Crystal record: Ga3Sc2AlP5N (P31m)

Ga3Sc2AlP5N was built from GaAlN2 (P3m1; itself made from AlN by substitution) by replacing 66.7% of the Al by Sc in an ordered pattern, then replacing 83.3% of the N by P in an ordered pattern.

Structure relaxed by PBEsol in the program Quantum ESPRESSO. Also run on that structure: r2SCAN+rVV10 (VASP). Relaxed separately: the machine-learned potential MACE-MPA-0.

Computing times, on virtual CPUs of a shared server
Method | k-points | One run
PBEsol (Quantum ESPRESSO) | 5×5×5 | 3.6 min on 8 CPUs
r2SCAN+rVV10 (VASP) | 5×5×5 | not given
MACE-MPA-0 | n/a | under 1 s on 1 CPU
One run is the wall time to compute the 12-atom cell from scratch, at fixed geometry with those k-points, plus any analysis of its bands, orbitals and charges, which differs between methods.

A machine-learned potential finds that this structure, once disturbed, distorts and gains at least 19 meV per atom. The formation energy's elemental references include orthorhombic P.

data_Ga3Sc2AlP5N
_symmetry_space_group_name_H-M 'P31m'
_symmetry_Int_Tables_number 157
_cell_length_a 6.705
_cell_length_b 6.705
_cell_length_c 6.169
_cell_angle_alpha 90
_cell_angle_beta 90
_cell_angle_gamma 120
loop_
_atom_site_label
_atom_site_fract_x
_atom_site_fract_y
_atom_site_fract_z
P1 0.3333 0.6667 0.8967
N1 0 0 0.8743
P2 0 0.7031 0.3698
Sc1 0.3333 0.6667 0.4822
Al1 0 0 0.5657
Ga1 0 0.7136 0.9909

Sc has 4 P at 2.47 to 2.56 Å; Al has 1 N at 1.90 and 3 P at 2.33 Å; Ga has 1 N at 2.05 and 3 P at 2.34 to 2.48 Å.

At 0 K, MACE-MPA-0 finds no imaginary vibration at the zone centre.

Property | PBEsol | MACE-MPA-0 | r2SCAN+rVV10
Band gap (eV) | 0.22 | n/a | 0.59
Formation energy (eV/atom) | −0.487 | −0.524 | n/a
Volume per atom (Å³) | 20.02 | 20.63 | n/a
Bulk modulus (GPa) | n/a | 67 | n/a